Crystal record: InAlGa3Sb5 (Pm)

This crystal was modelled from InGa4Sb5 (R3m) by replacing 25% of the Ga by Al in an ordered pattern.

Method
VASP relaxed the cell in PBEsol, with PBE PAW potentials (Al, Ga_d, In_d, Sb), a 450 eV cutoff, Gaussian smearing of 0.02 eV. That geometry also served for r2SCAN (VASP). A copy was also relaxed with the machine-learned potential PET-OMat-S.

Computing times, on virtual CPUs of a shared server
Method | k-points | One run
PBEsol (VASP) | 5×3×1 | 5.3 min on 2 CPUs
r2SCAN (VASP) | 5×3×1 | 23 min on 4 CPUs
B3LYP (VASP) | 3×2×1 | 8.6 min on 6 CPUs
PET-OMat-S | n/a | under 1 s on 1 CPU
One run is the wall time to compute the 20-atom cell from scratch, at fixed geometry with those k-points, plus any analysis of its bands, orbitals and charges, which differs between methods.

Structure
The crystal is monoclinic (Pm). Its primitive cell in fractional coordinates:
a, b, c = 4.421, 7.565, 18.099 Å; α, β, γ = 97.79°, 90°, 90°
Al 0 0.9971 0.9939
Al 0.5 0.3009 0.4065
Ga 0.5 0.497 0.993
Ga 0.5 0.0987 0.798
Ga 0 0.5985 0.7978
Ga 0 0.2001 0.6029
Ga 0.5 0.701 0.603
Ga 0 0.8013 0.4074
In 0.5 0.8981 0.1983
In 0 0.3999 0.1974
Sb 0 0.9485 0.8452
Sb 0.5 0.4488 0.8454
Sb 0.5 0.0509 0.6505
Sb 0 0.5504 0.6501
Sb 0 0.1506 0.4549
Sb 0.5 0.6528 0.455
Sb 0 0.7552 0.2599
Sb 0.5 0.255 0.2583
Sb 0.5 0.846 0.0416
Sb 0 0.3493 0.0409

Al has 4 Sb at 2.66 to 2.69 Å; In has 4 Sb at 2.76 to 2.81 Å; Ga has 4 Sb at 2.64 to 2.68 Å.

Properties
Property | PBEsol | PET-OMat-S | r2SCAN
Band gap (eV) | 0.00 | n/a | 0.28
Formation energy (eV/atom) | −0.089 | −0.123 | n/a
Volume per atom (Å³) | 29.99 | 31.34 | n/a
Bulk modulus (GPa) | n/a | 41 | n/a

It has no band gap in PBEsol.

Stability
At 0 K, PET-OMat-S finds no imaginary vibration in a supercell of 40 atoms.